Computed properties of CdSnGe2P3As (P1)

This crystal was derived from Hg2Ge2P3As (C2) by replacing 50% of the Hg by Zn in an ordered pattern, then replacing Zn by Cd, then replacing Hg by Sn.

We optimised the atoms and lattice with plane-wave r2SCAN in VASP. For comparison we relaxed it with PBEsol (VASP) and the machine-learned potential MACE-MPA-0.

Computing times, on virtual CPUs of a shared Intel Xeon server
Method | k-points | One run
r2SCAN (VASP) | 7×7×7 | 5.4 min on 16 CPUs
PBEsol (VASP) | 7×7×7 | 2.7 min on 8 CPUs
r2SCAN+rVV10 (VASP) | 7×7×7 | 7.6 min on 4 CPUs
MS-B86bl (VASP) | 7×7×7 | 4.6 min on 8 CPUs
HSE06 (VASP) | 6×6×6 | 58 min on 16 CPUs
MACE-MPA-0 | n/a | under 1 s on 1 CPU
One run is the wall time to compute the 8-atom cell from scratch, at fixed geometry with those k-points, plus any analysis of its bands, orbitals and charges, which differs between methods. HSE06 (VASP) takes its exact exchange from every second k-point along each axis.

The cell's proportions changed by 38% as it relaxed. The formation energy's elemental references include orthorhombic P. Optical values are for the mean permittivity over polarisations, from direct transitions, broadened by 0.1 eV or more, and lack excitons, local fields and phonons. They have a k-mesh of their own (10×10×10), which can leave them a few per cent off. Free electrons have Gaussian fillings of 0.2 eV here, and an assumed damping of 0.1 eV. In tests on known metals, the reflectance of orange or red light was typically 5 points off, but up to 30 in coloured ones such as copper and gold.

data_CdSnGe2P3As
_symmetry_space_group_name_H-M 'P1'
_symmetry_Int_Tables_number 1
_cell_length_a 6.155
_cell_length_b 6.219
_cell_length_c 6.291
_cell_angle_alpha 113.92
_cell_angle_beta 114.13
_cell_angle_gamma 99.72
loop_
_atom_site_label
_atom_site_fract_x
_atom_site_fract_y
_atom_site_fract_z
P1 0.2773 0.497 0.0145
P2 0.5003 0.3087 0.5337
P3 0.0093 0.7286 0.5359
Ge1 0.6071 0.3794 0.2458
Ge2 0.3487 0.6099 0.7259
As1 0.7289 0.0236 0.0289
Cd1 0.126 0.8605 0.2447
Sn1 0.8306 0.0922 0.6705

Formation energy (eV/atom): r2SCAN gives −0.001, PBEsol gives 0.023, MACE-MPA-0 gives −0.002
Volume per atom (Å³): r2SCAN gives 23.00, PBEsol gives 22.19, MACE-MPA-0 gives 23.80
Reflectance at 589 nm (%): r2SCAN gives 40.1, PBEsol gives 48.0
Refractive index at 589 nm: r2SCAN gives 3.90, PBEsol gives 4.00

It has no band gap in r2SCAN. It has none in HSE06 either.

At 0 K, MACE-MPA-0 finds no imaginary vibration in a supercell of 64 atoms.